Relaxed structures: La4GeAsS2

One point defect at a time was put into La4GeAsS2: As-on-S antisite (site 1 of 2); S vacancy (site 2 of 2); As vacancy. The perfect cell has 32 atoms. Its lattice was held, and the atoms relaxed.

A neutral As-on-S antisite (site 1 of 2) in La4GeAsS2 (P2/m), 32-atom cell, relaxed in r2SCAN:
{"group": "C2/m", "cell": {"a": 17.151, "b": 8.635, "c": 12.165, "beta": 90.56}, "sites": [["As", "2a", 0, 0, 0], ["As", "2c", 0, 0, 0.5], ["As", "2d", 0, 0.5, 0.5], ["As", "4i", 0.2497, 0, 0.0001], ["Ge", "8j", 0.1258, 0.2512, 0.2515], ["La", "4i", 0.0006, 0, 0.2502], ["La", "4i", 0.0012, 0.5, 0.2499], ["La", "4i", 0.2493, 0, 0.2507], ["La", "4i", 0.2499, 0.5, 0.2505], ["La", "8j", 0.125, 0.2506, 0.0012], ["La", "8j", 0.1251, 0.2501, 0.4987], ["S", "2b", 0, 0.5, 0], ["S", "4i", 0.2498, 0, 0.4999], ["S", "8j", 0.1251, 0.2514, 0.749]]}

A neutral As-on-S antisite (site 1 of 2) in La4GeAsS2 (P2/m), 32-atom cell, relaxed in PBEsol:
{"group": "C2/m", "cell": {"a": 16.863, "b": 8.516, "c": 11.978, "beta": 90.8}, "sites": [["As", "2a", 0, 0, 0], ["As", "2c", 0, 0, 0.5], ["As", "2d", 0, 0.5, 0.5], ["As", "4i", 0.2493, 0, 0.0002], ["Ge", "8j", 0.1259, 0.2512, 0.2515], ["La", "4i", 0.0003, 0.5, 0.7509], ["La", "4i", 0.0008, 0, 0.7497], ["La", "4i", 0.2483, 0, 0.7488], ["La", "4i", 0.249, 0.5, 0.7484], ["La", "8j", 0.1246, 0.2518, 0.9995], ["La", "8j", 0.1261, 0.2502, 0.5006], ["S", "2b", 0, 0.5, 0], ["S", "4i", 0.2498, 0, 0.4999], ["S", "8j", 0.1248, 0.2512, 0.7494]]}

A neutral S vacancy (site 2 of 2) in La4GeAsS2 (P2/m), 32-atom cell, relaxed in r2SCAN:
{"group": "C2/m", "cell": {"a": 17.151, "b": 8.635, "c": 12.165, "beta": 90.56}, "sites": [["As", "8j", 0.1243, 0.2494, 0.2488], ["Ge", "2c", 0, 0, 0.5], ["Ge", "2d", 0, 0.5, 0.5], ["Ge", "4i", 0.2493, 0.5, 0.9999], ["La", "4i", 0.0004, 0.5, 0.7487], ["La", "4i", 0.0009, 0, 0.744], ["La", "4i", 0.2492, 0, 0.2505], ["La", "4i", 0.2498, 0, 0.7497], ["La", "8j", 0.125, 0.2513, 0.5003], ["La", "8j", 0.1268, 0.2541, 0.9989], ["S", "2b", 0, 0.5, 0], ["S", "4i", 0.25, 0, 0.5001], ["S", "8j", 0.1254, 0.2498, 0.7501]]}

A neutral S vacancy (site 2 of 2) in La4GeAsS2 (P2/m), 32-atom cell, relaxed in PBEsol:
{"group": "C2/m", "cell": {"a": 16.863, "b": 8.516, "c": 11.978, "beta": 90.8}, "sites": [["As", "8j", 0.1241, 0.2492, 0.2483], ["Ge", "2c", 0, 0, 0.5], ["Ge", "2d", 0, 0.5, 0.5], ["Ge", "4i", 0.249, 0.5, 0.9999], ["La", "4i", 0.0015, 0.5, 0.7504], ["La", "4i", 0.002, 0, 0.7448], ["La", "4i", 0.2491, 0, 0.7477], ["La", "4i", 0.25, 0, 0.2526], ["La", "8j", 0.1257, 0.2544, 0.9979], ["La", "8j", 0.1266, 0.2511, 0.5009], ["S", "2b", 0, 0.5, 0], ["S", "4i", 0.2499, 0, 0.5001], ["S", "8j", 0.1254, 0.2496, 0.7502]]}

A neutral As vacancy in La4GeAsS2 (P2/m), 32-atom cell, relaxed in r2SCAN:
{"group": "C2/m", "cell": {"a": 17.151, "b": 8.635, "c": 12.165, "beta": 90.56}, "sites": [["As", "2d", 0, 0.5, 0.5], ["As", "4i", 0.25, 0, 0.9997], ["Ge", "8j", 0.1238, 0.2485, 0.2524], ["La", "4i", 0.0001, 0.5, 0.2493], ["La", "4i", 0.0002, 0, 0.2462], ["La", "4i", 0.2494, 0, 0.2499], ["La", "4i", 0.2494, 0.5, 0.2501], ["La", "8j", 0.1251, 0.25, 0.0009], ["La", "8j", 0.1269, 0.253, 0.4988], ["S", "2a", 0, 0, 0], ["S", "2b", 0, 0.5, 0], ["S", "4i", 0.2488, 0.5, 0.5002], ["S", "8j", 0.125, 0.2492, 0.749]]}

A neutral As vacancy in La4GeAsS2 (P2/m), 32-atom cell, relaxed in PBEsol:
{"group": "C2/m", "cell": {"a": 16.863, "b": 8.516, "c": 11.978, "beta": 90.8}, "sites": [["As", "2d", 0, 0.5, 0.5], ["As", "4i", 0.2499, 0, 0.9996], ["Ge", "8j", 0.1238, 0.2485, 0.2527], ["La", "4i", 0.0012, 0, 0.7554], ["La", "4i", 0.0014, 0.5, 0.7516], ["La", "4i", 0.249, 0, 0.7492], ["La", "4i", 0.2491, 0.5, 0.7495], ["La", "8j", 0.1243, 0.2502, 0.9993], ["La", "8j", 0.128, 0.2535, 0.5008], ["S", "2a", 0, 0, 0], ["S", "2b", 0, 0.5, 0], ["S", "4i", 0.2485, 0.5, 0.5005], ["S", "8j", 0.125, 0.2494, 0.7493]]}
